Relaxed structures: InBP2

One point defect at a time was put into InBP2: P-on-B antisite; P vacancy (4-fold site); In vacancy. The perfect cell has 28 atoms. Its lattice was held, and the atoms relaxed.

A neutral P-on-B antisite in InBP2 (R3m), 28-atom cell, relaxed in PBEsol (VASP):
{"group": "R3", "cell": {"a": 9.601, "c": 18.797}, "sites": [["B", "9b", 0.0474, 0.2255, 0.7434], ["B", "9b", 0.1403, 0.6971, 0.0726], ["In", "3a", 0, 0, 0.5784], ["In", "9b", 0.0512, 0.24, 0.2411], ["In", "9b", 0.1403, 0.719, 0.5778], ["P", "3a", 0, 0, 0.0597], ["P", "3a", 0, 0, 0.1741], ["P", "3a", 0, 0, 0.7122], ["P", "9b", 0.0381, 0.2321, 0.3755], ["P", "9b", 0.0503, 0.2367, 0.8466], ["P", "9b", 0.105, 0.7236, 0.7095], ["P", "9b", 0.1453, 0.7121, 0.1754]]}

A neutral P vacancy (4-fold site) in InBP2 (R3m), 28-atom cell, relaxed in PBEsol (VASP):
{"group": "R3", "cell": {"a": 9.601, "c": 18.797}, "sites": [["B", "3a", 0, 0, 0.0567], ["B", "9b", 0.0491, 0.2426, 0.7422], ["B", "9b", 0.1476, 0.7185, 0.0755], ["In", "3a", 0, 0, 0.5772], ["In", "9b", 0.035, 0.19, 0.2396], ["In", "9b", 0.1515, 0.7361, 0.5743], ["P", "3a", 0, 0, 0.7125], ["P", "9b", 0.0491, 0.2373, 0.3767], ["P", "9b", 0.0677, 0.2537, 0.8458], ["P", "9b", 0.1483, 0.7132, 0.7093], ["P", "9b", 0.1502, 0.7342, 0.179]]}

A neutral In vacancy in InBP2 (R3m), 28-atom cell, relaxed in PBEsol (VASP):
{"group": "R3", "cell": {"a": 9.601, "c": 18.797}, "sites": [["B", "3a", 0, 0, 0.3617], ["B", "9b", 0.0471, 0.2291, 0.0275], ["B", "9b", 0.1498, 0.7109, 0.3597], ["In", "9b", 0.0721, 0.4811, 0.1912], ["In", "9b", 0.1363, 0.7242, 0.8619], ["P", "3a", 0, 0, 0.4658], ["P", "3a", 0, 0, 0.9891], ["P", "9b", 0.0505, 0.2413, 0.6591], ["P", "9b", 0.0557, 0.2443, 0.1312], ["P", "9b", 0.137, 0.7114, 0.9982], ["P", "9b", 0.1674, 0.1399, 0.7951]]}
